PtNiCuAl2 (P3m1)

The starting structure is that of Pt2Al3 (P-3m1), with 1/3 of the Al replaced by Cu and 1/2 of the Pt replaced by Ni in one ordered arrangement.

VASP relaxed the cell in PBEsol, with PBE PAW potentials (Al, Ni, Cu, Pt), a 500 eV cutoff, Gaussian smearing of 0.1 eV. A copy was also relaxed with the machine-learned potential SevenNet-0.

Computing times, on virtual CPUs of a shared server
Method | k-points | One run
PBEsol (VASP) | 10×10×7 | 73 s on 1 CPU
SevenNet-0 | n/a | under 1 s on 1 CPU
One run is the wall time to compute the 5-atom cell from scratch, at fixed geometry with those k-points, plus any analysis of its bands, orbitals and charges, which differs between methods.

The density of states is a broadened average over interpolated bands, and can be 20% or more from the value at the Fermi level itself. The properties listed below are for a state with no moment on Ni.

The crystal is trigonal, P3m1 (No. 156), with a = 4.057 Å, c = 5.010 Å. Its sites are Al 1b (1/3, 2/3, 0.668), 1c (2/3, 1/3, 0.358); Ni 1c (2/3, 1/3, 0.848); Cu 1a (0, 0, 0.953); Pt 1b (1/3, 2/3, 0.173).

Formation energy (eV/atom): PBEsol gives −0.517, SevenNet-0 gives −0.575
Volume per atom (Å³): PBEsol gives 14.28, SevenNet-0 gives 14.83
Bulk modulus (GPa): SevenNet-0 gives 140
Density of states at E_F (states/eV per atom): PBEsol gives 0.44

It has no band gap in PBEsol.

At 0 K, SevenNet-0 finds no imaginary vibration in a supercell of 40 atoms.